Relaxed structures: MnAl2SnO6

In MnAl2SnO6, every Sn atom was replaced by Ti, Ge, Hf or Pb. Each began in the structure of MnAl2SnO6, and the atoms and the lattice relaxed within its symmetry.

MnAl2SnO6 (R3), spin-polarized, relaxed in HSE06 (our DFT code):
{"group": "R3", "cell": {"a": 5.066, "c": 13.401}, "sites": [["Al", "3a", 0, 0, 0.0152], ["Al", "3a", 0, 0, 0.5151], ["Mn", "3a", 0, 0, 0.2372], ["O", "9b", 0.009, 0.3791, 0.777], ["O", "9b", 0.0155, 0.6125, 0.2798], ["Sn", "3a", 0, 0, 0.7244]]}

MnAl2SnO6 (R3), spin-polarized, relaxed in PBEsol (our DFT code):
{"group": "R3", "cell": {"a": 5.076, "c": 13.387}, "sites": [["Al", "3a", 0, 0, 0.4848], ["Al", "3a", 0, 0, 0.9847], ["Mn", "3a", 0, 0, 0.7617], ["O", "9b", 0.0494, 0.3443, 0.5562], ["O", "9b", 0.0663, 0.7179, 0.0544], ["Sn", "3a", 0, 0, 0.2746]]}

MnAl2SnO6 (R3), spin-polarized, relaxed in r2SCAN (our DFT code):
{"group": "R3", "cell": {"a": 5.073, "c": 13.393}, "sites": [["Al", "3a", 0, 0, 0.4849], ["Al", "3a", 0, 0, 0.9849], ["Mn", "3a", 0, 0, 0.7622], ["O", "9b", 0.0474, 0.3427, 0.5562], ["O", "9b", 0.069, 0.7206, 0.0538], ["Sn", "3a", 0, 0, 0.2751]]}

MnAl2SnO6 (R3), spin-polarized, relaxed in GAM (VASP):
{"group": "R3", "cell": {"a": 5.145, "c": 13.65}, "sites": [["Al", "3a", 0, 0, 0.486], ["Al", "3a", 0, 0, 0.987], ["Mn", "3a", 0, 0, 0.7636], ["O", "9b", 0.0452, 0.3409, 0.5555], ["O", "9b", 0.0692, 0.7214, 0.0528], ["Sn", "3a", 0, 0, 0.2758]]}

MnAl2SnO6 (R3), spin-polarized, relaxed in HISS (our DFT code):
{"group": "R3", "cell": {"a": 5.044, "c": 13.35}, "sites": [["Al", "3a", 0, 0, 0.015], ["Al", "3a", 0, 0, 0.5149], ["Mn", "3a", 0, 0, 0.2371], ["O", "9b", 0.0084, 0.3772, 0.777], ["O", "9b", 0.0159, 0.6122, 0.2801], ["Sn", "3a", 0, 0, 0.7242]]}

MnAl2TiO6 (R3), spin-polarized, not the ground state, relaxed in HSE06 (our DFT code):
{"group": "R3", "cell": {"a": 4.969, "c": 13.298}, "sites": [["Al", "3a", 0, 0, 0.0163], ["Al", "3a", 0, 0, 0.5158], ["Mn", "3a", 0, 0, 0.2367], ["O", "9b", 0.0085, 0.36, 0.7757], ["O", "9b", 0.0211, 0.616, 0.2816], ["Ti", "3a", 0, 0, 0.7218]]}

MnAl2TiO6 (R3), spin-polarized, not the ground state, relaxed in PBEsol (our DFT code):
{"group": "R3", "cell": {"a": 4.96, "c": 13.291}, "sites": [["Al", "3a", 0, 0, 0.4838], ["Al", "3a", 0, 0, 0.984], ["Mn", "3a", 0, 0, 0.7674], ["O", "9b", 0.0302, 0.3452, 0.5563], ["O", "9b", 0.0631, 0.7088, 0.052], ["Ti", "3a", 0, 0, 0.2773]]}

MnAl2TiO6 (R3), spin-polarized, not the ground state, relaxed in r2SCAN (our DFT code):
{"group": "R3", "cell": {"a": 4.971, "c": 13.298}, "sites": [["Al", "3a", 0, 0, 0.016], ["Al", "3a", 0, 0, 0.5161], ["Mn", "3a", 0, 0, 0.2347], ["O", "9b", 0.0098, 0.3628, 0.7764], ["O", "9b", 0.0203, 0.6187, 0.2813], ["Ti", "3a", 0, 0, 0.7226]]}

MnAl2TiO6 (R3), spin-polarized, not the ground state, relaxed in HISS (our DFT code):
{"group": "R3", "cell": {"a": 4.955, "c": 13.251}, "sites": [["Al", "3a", 0, 0, 0.4847], ["Al", "3a", 0, 0, 0.9836], ["Mn", "3a", 0, 0, 0.7629], ["O", "9b", 0.0262, 0.3413, 0.5576], ["O", "9b", 0.0729, 0.7183, 0.0515], ["Ti", "3a", 0, 0, 0.2787]]}

MnAl2GeO6 (R3), spin-polarized, relaxed in PBEsol (our DFT code):
{"group": "R3", "cell": {"a": 4.935, "c": 13.31}, "sites": [["Al", "3a", 0, 0, 0.4871], ["Al", "3a", 0, 0, 0.981], ["Ge", "3a", 0, 0, 0.2843], ["Mn", "3a", 0, 0, 0.7618], ["O", "9b", 0.0175, 0.3432, 0.5572], ["O", "9b", 0.0684, 0.7121, 0.0505]]}

MnAl2GeO6 (R3), spin-polarized, relaxed in r2SCAN (our DFT code):
{"group": "R3", "cell": {"a": 4.929, "c": 13.308}, "sites": [["Al", "3a", 0, 0, 0.0187], ["Al", "3a", 0, 0, 0.513], ["Ge", "3a", 0, 0, 0.7153], ["Mn", "3a", 0, 0, 0.2373], ["O", "9b", 0.0072, 0.325, 0.1094], ["O", "9b", 0.0232, 0.619, 0.2834]]}

MnAl2GeO6 (R3), spin-polarized, relaxed in HISS (our DFT code):
{"group": "R3", "cell": {"a": 4.903, "c": 13.25}, "sites": [["Al", "3a", 0, 0, 0.4871], ["Al", "3a", 0, 0, 0.9815], ["Ge", "3a", 0, 0, 0.2849], ["Mn", "3a", 0, 0, 0.7633], ["O", "9b", 0.0131, 0.3407, 0.5575], ["O", "9b", 0.0725, 0.7149, 0.0494]]}

MnAl2HfO6 (R3), spin-polarized, not the ground state, relaxed in PBEsol (our DFT code):
{"group": "R3", "cell": {"a": 5.084, "c": 13.228}, "sites": [["Al", "3a", 0, 0, 0.0152], ["Al", "3a", 0, 0, 0.5152], ["Hf", "3a", 0, 0, 0.7305], ["Mn", "3a", 0, 0, 0.2395], ["O", "9b", 0.0095, 0.3872, 0.7755], ["O", "9b", 0.0168, 0.613, 0.2785]]}

MnAl2HfO6 (R3), spin-polarized, not the ground state, relaxed in r2SCAN (our DFT code):
{"group": "R3", "cell": {"a": 5.09, "c": 13.232}, "sites": [["Al", "3a", 0, 0, 0.4847], ["Al", "3a", 0, 0, 0.9849], ["Hf", "3a", 0, 0, 0.2694], ["Mn", "3a", 0, 0, 0.7607], ["O", "9b", 0.0541, 0.3419, 0.5578], ["O", "9b", 0.0732, 0.7237, 0.0547]]}

MnAl2HfO6 (R3), spin-polarized, not the ground state, relaxed in HISS (our DFT code):
{"group": "R3", "cell": {"a": 5.075, "c": 13.195}, "sites": [["Al", "3a", 0, 0, 0.0152], ["Al", "3a", 0, 0, 0.515], ["Hf", "3a", 0, 0, 0.7299], ["Mn", "3a", 0, 0, 0.239], ["O", "9b", 0.0079, 0.3874, 0.7755], ["O", "9b", 0.0162, 0.6081, 0.279]]}

MnAl2PbO6 (R3), spin-polarized, not the ground state, relaxed in PBEsol (our DFT code):
{"group": "R3", "cell": {"a": 5.107, "c": 13.605}, "sites": [["Al", "3a", 0, 0, 0.0073], ["Al", "3a", 0, 0, 0.5272], ["Mn", "3a", 0, 0, 0.2083], ["O", "9b", 0.0212, 0.4631, 0.7834], ["O", "9b", 0.0234, 0.6857, 0.6047], ["Pb", "3a", 0, 0, 0.7555]]}

MnAl2PbO6 (R3), spin-polarized, not the ground state, relaxed in r2SCAN (our DFT code):
{"group": "R3", "cell": {"a": 5.117, "c": 13.638}, "sites": [["Al", "3a", 0, 0, 0.4731], ["Al", "3a", 0, 0, 0.9933], ["Mn", "3a", 0, 0, 0.7921], ["O", "9b", 0.0049, 0.6456, 0.7284], ["O", "9b", 0.1304, 0.354, 0.5497], ["Pb", "3a", 0, 0, 0.2445]]}

MnAl2PbO6 (R3), spin-polarized, not the ground state, relaxed in GAM (VASP):
{"group": "R3", "cell": {"a": 5.212, "c": 13.889}, "sites": [["Al", "3a", 0, 0, 0.0029], ["Al", "3a", 0, 0, 0.5272], ["Mn", "3a", 0, 0, 0.2087], ["O", "9b", 0.018, 0.4596, 0.7845], ["O", "9b", 0.0349, 0.6988, 0.6059], ["Pb", "3a", 0, 0, 0.7529]]}

MnAl2PbO6 (R3), spin-polarized, not the ground state, relaxed in HISS (our DFT code):
{"group": "R3", "cell": {"a": 5.088, "c": 13.602}, "sites": [["Al", "3a", 0, 0, 0.0056], ["Al", "3a", 0, 0, 0.5274], ["Mn", "3a", 0, 0, 0.207], ["O", "9b", 0.0221, 0.4659, 0.7844], ["O", "9b", 0.0249, 0.6862, 0.6048], ["Pb", "3a", 0, 0, 0.755]]}

MnAl2GeO6 (R3), held on the lattice of MnAl2SnO6, spin-polarized, relaxed in HSE06 (our DFT code):
{"group": "R3", "cell": {"a": 5.066, "c": 13.401}, "sites": [["Al", "3a", 0, 0, 0.4882], ["Al", "3a", 0, 0, 0.9825], ["Ge", "3a", 0, 0, 0.2851], ["Mn", "3a", 0, 0, 0.7619], ["O", "9b", 0.0127, 0.3406, 0.5576], ["O", "9b", 0.0727, 0.713, 0.049]]}

MnAl2GeO6 (R3), held on the lattice of MnAl2SnO6, spin-polarized, relaxed in PBEsol (our DFT code):
{"group": "R3", "cell": {"a": 5.076, "c": 13.387}, "sites": [["Al", "3a", 0, 0, 0.018], ["Al", "3a", 0, 0, 0.5118], ["Ge", "3a", 0, 0, 0.7155], ["Mn", "3a", 0, 0, 0.2396], ["O", "9b", 0.0065, 0.3238, 0.1092], ["O", "9b", 0.0257, 0.6233, 0.2833]]}

MnAl2GeO6 (R3), held on the lattice of MnAl2SnO6, spin-polarized, relaxed in r2SCAN (our DFT code):
{"group": "R3", "cell": {"a": 5.073, "c": 13.393}, "sites": [["Al", "3a", 0, 0, 0.4882], ["Al", "3a", 0, 0, 0.9825], ["Ge", "3a", 0, 0, 0.2848], ["Mn", "3a", 0, 0, 0.7614], ["O", "9b", 0.014, 0.3411, 0.5575], ["O", "9b", 0.0718, 0.7125, 0.0493]]}

MnAl2GeO6 (R3), held on the lattice of MnAl2SnO6, spin-polarized, relaxed in HISS (our DFT code):
{"group": "R3", "cell": {"a": 5.044, "c": 13.349}, "sites": [["Al", "3a", 0, 0, 0.0171], ["Al", "3a", 0, 0, 0.5117], ["Ge", "3a", 0, 0, 0.715], ["Mn", "3a", 0, 0, 0.238], ["O", "9b", 0.0042, 0.3268, 0.109], ["O", "9b", 0.027, 0.6201, 0.2847]]}
